Crystal record: Ca2TiTaO6 (P4/mmm)

Ca2TiTaO6 was built from Sr2TiTaO6 (P4/mmm; itself made from BaTiO3 by substitution) by replacing Sr by Ca.

Quantum ESPRESSO relaxed the cell in PBEsol, with GBRV 1.5 ultrasoft PBEsol pseudopotentials, cutoffs of 50 Ry for the orbitals and 400 Ry for the density, and Gaussian smearing of 0.1 eV. A copy was also relaxed with PBE+U (VASP; U = 3 eV on Ti d) and the machine-learned potential MACE-MPA-0.

Computing times, on virtual CPUs of a shared server
Method | k-points | One run
PBEsol (Quantum ESPRESSO) | 9×9×4 | 1.8 min on 8 CPUs
PBE+U (VASP) | 9×9×4 | not given
r2SCAN (VASP) | 9×9×4 | not given
MACE-MPA-0 | n/a | under 1 s on 1 CPU
One run is the wall time to compute the 10-atom cell from scratch, at fixed geometry with those k-points, plus any analysis of its bands, orbitals and charges, which differs between methods.

A machine-learned potential finds that this structure, once disturbed, distorts and gains at least 62 meV per atom. The density of states is a broadened average over interpolated bands, and can be 20% or more from the value at the Fermi level itself.

Property | PBEsol | PBE+U | MACE-MPA-0
Formation energy (eV/atom) | −3.079 | n/a | −3.120
Volume per atom (Å³) | 12.08 | 12.59 | 12.48
Density of states at E_F (states/eV per atom) | 0.20 | 0.22 | n/a

It has no band gap in PBEsol, and the states at the Fermi level are mainly Ti d and Ta d.

At 0 K, MACE-MPA-0 finds it unstable, with imaginary vibration at the zone centre (down to 84i cm⁻¹).

The crystal is tetragonal (P4/mmm). Its primitive cell in extended XYZ format, in Å:
10
Lattice="3.9204 0 0 0 3.9204 0 0 0 7.8611" pbc="T T T"
O 0 0 1.952
O 1.96 0 0
O 0 1.96 0
O 0 0 5.909
O 1.96 0 3.931
O 0 1.96 3.931
Ti 0 0 0
Ca 1.96 1.96 1.717
Ca 1.96 1.96 6.144
Ta 0 0 3.931